Computed properties of PtNiGeSi (P21)

The starting structure is that of NiSi (P2_13), with 1/2 of the Si replaced by Ge and 1/2 of the Ni replaced by Pt in one ordered arrangement.

Method
The geometry is from PBEsol (VASP, 500 eV cutoff) under symmetry constraints. Values from the machine-learned potential PET-OMat-S follow a separate relaxation.

Computing times, on virtual CPUs of a shared server
Method | k-points | One run
PBEsol (VASP) | 7×8×7 | not given
r2SCAN (GPAW) | 7×8×7 | 5.7 min on 8 CPUs
PET-OMat-S | n/a | under 1 s on 1 CPU
One run is the wall time to compute the 8-atom cell from scratch, at fixed geometry with those k-points, plus any analysis of its bands, orbitals and charges, which differs between methods.

The density of states is a broadened average over interpolated bands, and can be 20% or more from the value at the Fermi level itself. The properties listed below are for a state with no moment on Ni.

Structure
The crystal is monoclinic (P21). Its primitive cell in POSCAR format:
PtNiGeSi
1.0
0 -5.0194 0.0047
-4.5457 0 0
0 -0.8478 -4.8447
Si Ni Ge Pt
2 2 2 2
Direct
0.9007 0.3514 0.3503
0.0993 0.8514 0.6497
0.5668 0.6416 0.6301
0.4332 0.1416 0.3699
0.4593 0.6482 0.1543
0.5407 0.1482 0.8457
0.0359 0.3588 0.8069
0.9641 0.8588 0.1931

Stability
At 0 K, PET-OMat-S finds almost no stiffness against one strain.

Properties
Property | Method and value
Formation energy (eV/atom) | PBEsol gives −0.375, PET-OMat-S gives −0.321
Volume per atom (Å³) | PBEsol gives 13.82, PET-OMat-S gives 14.42
Density of states at E_F (states/eV per atom) | PBEsol gives 0.39

It has no band gap in PBEsol.